Relaxed structures: Sn5Se7

In Sn5Se7, every Sn atom was replaced by Si or Pb. Each began in the structure of Sn5Se7, and the atoms and the lattice relaxed within its symmetry.

Sn5Se7 (C2/m), relaxed in SOGGA11 (VASP):
{"group": "C2/m", "cell": {"a": 12.721, "b": 4.023, "c": 12.211, "beta": 103.75}, "sites": [["Se", "2d", 0, 0.5, 0.5], ["Se", "4i", 0.0217, 0, 0.7854], ["Se", "4i", 0.1562, 0.5, 0.0415], ["Se", "4i", 0.2371, 0.5, 0.3557], ["Sn", "2a", 0, 0, 0], ["Sn", "4i", 0.1217, 0, 0.4306], ["Sn", "4i", 0.1856, 0.5, 0.8129]]}

Sn5Se7 (C2/m), relaxed in HISS (our DFT code):
{"group": "C2/m", "cell": {"a": 13.445, "b": 3.975, "c": 12.624, "beta": 103.44}, "sites": [["Se", "2d", 0, 0.5, 0.5], ["Se", "4i", 0.0118, 0, 0.7925], ["Se", "4i", 0.1422, 0.5, 0.0356], ["Se", "4i", 0.2284, 0.5, 0.3662], ["Sn", "2a", 0, 0, 0], ["Sn", "4i", 0.1268, 0, 0.4451], ["Sn", "4i", 0.1582, 0.5, 0.8201]]}

Si5Se7 (C2/m), relaxed in SOGGA11 (VASP):
{"group": "C2/m", "cell": {"a": 11.867, "b": 3.628, "c": 11.058, "beta": 103.89}, "sites": [["Se", "2d", 0, 0.5, 0.5], ["Se", "4i", 0.0224, 0, 0.7819], ["Se", "4i", 0.1511, 0.5, 0.046], ["Se", "4i", 0.2303, 0.5, 0.3564], ["Si", "2a", 0, 0, 0], ["Si", "4i", 0.1263, 0, 0.4372], ["Si", "4i", 0.1735, 0.5, 0.8226]]}

Si5Se7 (C2/m), relaxed in r2SCAN (our DFT code) (doubtful: it relaxed to a cell whose proportions differ from the given one's by over 8%):
{"group": "C2/m", "cell": {"a": 12.645, "b": 3.588, "c": 12.537, "beta": 100.72}, "sites": [["Se", "2d", 0, 0.5, 0.5], ["Se", "4i", 0.0047, 0, 0.803], ["Se", "4i", 0.1375, 0.5, 0.0259], ["Se", "4i", 0.2268, 0.5, 0.3756], ["Si", "2a", 0, 0, 0], ["Si", "4i", 0.1353, 0, 0.4631], ["Si", "4i", 0.1407, 0.5, 0.8288]]}

Si5Se7 (C2/m), relaxed in HISS (our DFT code) (doubtful: it relaxed to a cell whose proportions differ from the given one's by over 8%):
{"group": "C2/m", "cell": {"a": 12.558, "b": 3.555, "c": 12.551, "beta": 100.55}, "sites": [["Se", "2d", 0, 0.5, 0.5], ["Se", "4i", 0.0036, 0, 0.806], ["Se", "4i", 0.1362, 0.5, 0.0236], ["Se", "4i", 0.2264, 0.5, 0.3779], ["Si", "2a", 0, 0, 0], ["Si", "4i", 0.1352, 0, 0.464], ["Si", "4i", 0.1389, 0.5, 0.8288]]}

Si5Se7 (C2/m), relaxed in HSE06 (our DFT code) (doubtful: it relaxed to a cell whose proportions differ from the given one's by over 8%):
{"group": "C2/m", "cell": {"a": 12.588, "b": 3.566, "c": 12.851, "beta": 100.12}, "sites": [["Se", "2d", 0, 0.5, 0.5], ["Se", "4i", 0.0061, 0, 0.8097], ["Se", "4i", 0.1371, 0.5, 0.0246], ["Se", "4i", 0.2272, 0.5, 0.3793], ["Si", "2a", 0, 0, 0], ["Si", "4i", 0.1356, 0, 0.4655], ["Si", "4i", 0.1424, 0.5, 0.8339]]}

Si5Se7 (C2/m), relaxed in LDA (CP2K):
{"group": "C2/m", "cell": {"a": 12.104, "b": 3.599, "c": 11.399, "beta": 103.82}, "sites": [["Se", "2d", 0, 0.5, 0.5], ["Se", "4i", 0.0166, 0, 0.7884], ["Se", "4i", 0.1462, 0.5, 0.0435], ["Se", "4i", 0.2273, 0.5, 0.3625], ["Si", "2a", 0, 0, 0], ["Si", "4i", 0.1289, 0, 0.4453], ["Si", "4i", 0.1617, 0.5, 0.8294]]}

Pb5Se7 (C2/m), unstable to distortion according to a learned potential, relaxed in SOGGA11 (VASP):
{"group": "C2/m", "cell": {"a": 12.395, "b": 4.13, "c": 13.298, "beta": 102.31}, "sites": [["Pb", "2a", 0, 0, 0], ["Pb", "4i", 0.1178, 0, 0.4199], ["Pb", "4i", 0.1834, 0.5, 0.8007], ["Se", "2d", 0, 0.5, 0.5], ["Se", "4i", 0.0136, 0, 0.7864], ["Se", "4i", 0.1698, 0.5, 0.0246], ["Se", "4i", 0.246, 0, 0.6337]]}

Pb5Se7 (C2/m), held on the lattice of Sn5Se7, relaxed in PBEsol (our DFT code):
{"group": "C2/m", "cell": {"a": 13.077, "b": 4.012, "c": 12.283, "beta": 104.36}, "sites": [["Pb", "2a", 0, 0, 0], ["Pb", "4i", 0.1244, 0, 0.434], ["Pb", "4i", 0.1809, 0.5, 0.8071], ["Se", "2d", 0, 0.5, 0.5], ["Se", "4i", 0.0189, 0, 0.7806], ["Se", "4i", 0.1607, 0.5, 0.0418], ["Se", "4i", 0.2339, 0.5, 0.3474]]}

Pb5Se7 (C2/m), held on the lattice of Sn5Se7, relaxed in SOGGA11 (VASP):
{"group": "C2/m", "cell": {"a": 12.722, "b": 4.023, "c": 12.212, "beta": 103.75}, "sites": [["Pb", "2a", 0, 0, 0], ["Pb", "4i", 0.1235, 0, 0.4315], ["Pb", "4i", 0.1858, 0.5, 0.8045], ["Se", "2d", 0, 0.5, 0.5], ["Se", "4i", 0.0175, 0, 0.7812], ["Se", "4i", 0.1636, 0.5, 0.0406], ["Se", "4i", 0.2379, 0.5, 0.3478]]}

Pb5Se7 (C2/m), held on the lattice of Sn5Se7, relaxed in r2SCAN (our DFT code):
{"group": "C2/m", "cell": {"a": 13.463, "b": 4.013, "c": 12.671, "beta": 103.83}, "sites": [["Pb", "2a", 0, 0, 0], ["Pb", "4i", 0.1218, 0, 0.4299], ["Pb", "4i", 0.1781, 0.5, 0.8128], ["Se", "2d", 0, 0.5, 0.5], ["Se", "4i", 0.0189, 0, 0.7852], ["Se", "4i", 0.1548, 0.5, 0.0398], ["Se", "4i", 0.2376, 0.5, 0.3573]]}

Pb5Se7 (C2/m), held on the lattice of Sn5Se7, relaxed in HISS (our DFT code):
{"group": "C2/m", "cell": {"a": 13.44, "b": 3.975, "c": 12.633, "beta": 103.38}, "sites": [["Pb", "2a", 0, 0, 0], ["Pb", "4i", 0.1219, 0, 0.4305], ["Pb", "4i", 0.1764, 0.5, 0.8153], ["Se", "2d", 0, 0.5, 0.5], ["Se", "4i", 0.0184, 0, 0.7891], ["Se", "4i", 0.1505, 0.5, 0.0389], ["Se", "4i", 0.2369, 0.5, 0.3603]]}

Pb5Se7 (C2/m), held on the lattice of Sn5Se7, relaxed in HSE06 (our DFT code):
{"group": "C2/m", "cell": {"a": 13.475, "b": 3.995, "c": 12.701, "beta": 103.43}, "sites": [["Pb", "2a", 0, 0, 0], ["Pb", "4i", 0.1219, 0, 0.4304], ["Pb", "4i", 0.1773, 0.5, 0.8149], ["Se", "2d", 0, 0.5, 0.5], ["Se", "4i", 0.0187, 0, 0.7883], ["Se", "4i", 0.1521, 0.5, 0.0389], ["Se", "4i", 0.2377, 0.5, 0.3598]]}

Pb5Se7 (C2/m), held on the lattice of Sn5Se7, relaxed in LDA (CP2K):
{"group": "C2/m", "cell": {"a": 13.072, "b": 3.978, "c": 12.139, "beta": 104.65}, "sites": [["Pb", "2a", 0, 0, 0], ["Pb", "4i", 0.1249, 0, 0.4355], ["Pb", "4i", 0.1775, 0.5, 0.8089], ["Se", "2d", 0, 0.5, 0.5], ["Se", "4i", 0.0201, 0, 0.7804], ["Se", "4i", 0.1585, 0.5, 0.0422], ["Se", "4i", 0.2313, 0.5, 0.3485]]}
